Relaxed structures: Hf2CuGa

The amount of Co in Hf2CuGa was varied, by putting it in place of one Cu atom in cells of 32 and 16 atoms. In each cell the atoms and the lattice relaxed.

Hf2CuGa (Fm-3m), relaxed in PBEsol (our DFT code):
{"group": "Fm-3m", "cell": {"a": 6.476}, "sites": [["Cu", "4a", 0, 0, 0], ["Ga", "4b", 0, 0, 0.5], ["Hf", "8c", 0.25, 0.25, 0.25]]}

Hf2CuGa (Fm-3m), relaxed in AM05 (VASP):
{"group": "Fm-3m", "cell": {"a": 6.468}, "sites": [["Cu", "4a", 0, 0, 0], ["Ga", "4b", 0, 0, 0.5], ["Hf", "8c", 0.25, 0.25, 0.25]]}

Hf2CuGa (Fm-3m), relaxed in r2SCAN-L (VASP):
{"group": "Fm-3m", "cell": {"a": 6.522}, "sites": [["Cu", "4a", 0, 0, 0], ["Ga", "4b", 0, 0, 0.5], ["Hf", "8c", 0.25, 0.25, 0.25]]}

Hf2CuGa (Fm-3m), relaxed in r2SCAN+SOC (our DFT code):
{"group": "Fm-3m", "cell": {"a": 6.511}, "sites": [["Cu", "4a", 0, 0, 0], ["Ga", "4b", 0, 0, 0.5], ["Hf", "8c", 0.25, 0.25, 0.25]]}

Hf2CuGa (Fm-3m), relaxed in HSE06 (our DFT code):
{"group": "Fm-3m", "cell": {"a": 6.548}, "sites": [["Cu", "4a", 0, 0, 0], ["Ga", "4b", 0, 0, 0.5], ["Hf", "8c", 0.25, 0.25, 0.25]]}

Co substituting for Cu in Hf2CuGa (Fm-3m), 12.5% Co, spin-polarized, relaxed in r2SCAN (our DFT code):
{"group": "Fm-3m", "cell": {"a": 13.026}, "sites": [["Co", "4a", 0, 0, 0], ["Cu", "4b", 0, 0, 0.5], ["Cu", "24d", 0, 0.25, 0.25], ["Ga", "8c", 0.25, 0.25, 0.25], ["Ga", "24e", 0, 0, 0.2501], ["Hf", "32f", 0.1247, 0.1247, 0.1247], ["Hf", "32f", 0.125, 0.125, 0.375]]}

Co substituting for Cu in Hf2CuGa (Fm-3m), 12.5% Co, spin-polarized, relaxed in PBEsol (our DFT code):
{"group": "Fm-3m", "cell": {"a": 12.94}, "sites": [["Co", "4a", 0, 0, 0], ["Cu", "4b", 0, 0, 0.5], ["Cu", "24d", 0, 0.25, 0.25], ["Ga", "8c", 0.25, 0.25, 0.25], ["Ga", "24e", 0, 0, 0.2509], ["Hf", "32f", 0.1242, 0.1242, 0.1242], ["Hf", "32f", 0.1252, 0.1252, 0.3748]]}

Co substituting for Cu in Hf2CuGa (Fm-3m), 25% Co, relaxed in r2SCAN (our DFT code) (doubtful: the run may have ended in a false, metastable or unconverged electronic or spin state):
{"group": "P4mm", "cell": {"a": 6.508, "c": 6.54}, "sites": [["Co", "1b", 0.5, 0.5, 0.9172], ["Cu", "1a", 0, 0, 0.0072], ["Cu", "2c", 0, 0.5, 0.5111], ["Ga", "1a", 0, 0, 0.5004], ["Ga", "1b", 0.5, 0.5, 0.5112], ["Ga", "2c", 0, 0.5, 0.0096], ["Hf", "4d", 0.2506, 0.2506, 0.7578], ["Hf", "4d", 0.2546, 0.2546, 0.2557]]}

Co substituting for Cu in Hf2CuGa (Fm-3m), 25% Co, relaxed in PBEsol (our DFT code) (doubtful: the cells may differ in a second way, such as a distortion that only some of them made, so their differences needn't come from the stated change):
{"group": "P4mm", "cell": {"a": 6.472, "c": 6.484}, "sites": [["Co", "1b", 0.5, 0.5, 0.9202], ["Cu", "1a", 0, 0, 0.0102], ["Cu", "2c", 0, 0.5, 0.5096], ["Ga", "1a", 0, 0, 0.4996], ["Ga", "1b", 0.5, 0.5, 0.5125], ["Ga", "2c", 0, 0.5, 0.0089], ["Hf", "4d", 0.25, 0.25, 0.7577], ["Hf", "4d", 0.2551, 0.2551, 0.2553]]}

Co substituting for Cu in Hf2CuGa (Fm-3m), 25% Co, relaxed in AM05 (VASP) (doubtful: the cells may differ in a second way, such as a distortion that only some of them made, so their differences needn't come from the stated change):
{"group": "P4mm", "cell": {"a": 6.463, "c": 6.475}, "sites": [["Co", "1b", 0.5, 0.5, 0.9206], ["Cu", "1a", 0, 0, 0.0102], ["Cu", "2c", 0, 0.5, 0.5089], ["Ga", "1a", 0, 0, 0.4998], ["Ga", "1b", 0.5, 0.5, 0.5128], ["Ga", "2c", 0, 0.5, 0.0089], ["Hf", "4d", 0.2502, 0.2502, 0.7579], ["Hf", "4d", 0.2552, 0.2552, 0.2552]]}

Co substituting for Cu in Hf2CuGa (Fm-3m), 25% Co, relaxed in r2SCAN-L (VASP) (doubtful: the cells may differ in a second way, such as a distortion that only some of them made, so their differences needn't come from the stated change):
{"group": "P4mm", "cell": {"a": 6.518, "c": 6.531}, "sites": [["Co", "1b", 0.5, 0.5, 0.9197], ["Cu", "1a", 0, 0, 0.0088], ["Cu", "2c", 0, 0.5, 0.5104], ["Ga", "1a", 0, 0, 0.5], ["Ga", "1b", 0.5, 0.5, 0.5112], ["Ga", "2c", 0, 0.5, 0.0094], ["Hf", "4d", 0.2504, 0.2504, 0.7577], ["Hf", "4d", 0.2549, 0.2549, 0.2554]]}

Co substituting for Cu in Hf2CuGa (Fm-3m), 25% Co, relaxed in r2SCAN+SOC (our DFT code) (doubtful: the run may have ended in a false, metastable or unconverged electronic or spin state):
{"group": "P4mm", "cell": {"a": 6.494, "c": 6.551}, "sites": [["Co", "1b", 0.5, 0.5, 0.9185], ["Cu", "1a", 0, 0, 0.0068], ["Cu", "2c", 0, 0.5, 0.5114], ["Ga", "1a", 0, 0, 0.5005], ["Ga", "1b", 0.5, 0.5, 0.5109], ["Ga", "2c", 0, 0.5, 0.0095], ["Hf", "4d", 0.2505, 0.2505, 0.7576], ["Hf", "4d", 0.2545, 0.2545, 0.2557]]}

Co substituting for Cu in Hf2CuGa (Fm-3m), 25% Co, relaxed in HSE06 (our DFT code) (doubtful: the cells may differ in a second way, such as a distortion that only some of them made, so their differences needn't come from the stated change):
{"group": "P4mm", "cell": {"a": 6.534, "c": 6.576}, "sites": [["Co", "1b", 0.5, 0.5, 0.9127], ["Cu", "1a", 0, 0, 0.0038], ["Cu", "2c", 0, 0.5, 0.5104], ["Ga", "1a", 0, 0, 0.5023], ["Ga", "1b", 0.5, 0.5, 0.5086], ["Ga", "2c", 0, 0.5, 0.011], ["Hf", "4d", 0.2523, 0.2523, 0.7591], ["Hf", "4d", 0.2543, 0.2543, 0.2563]]}
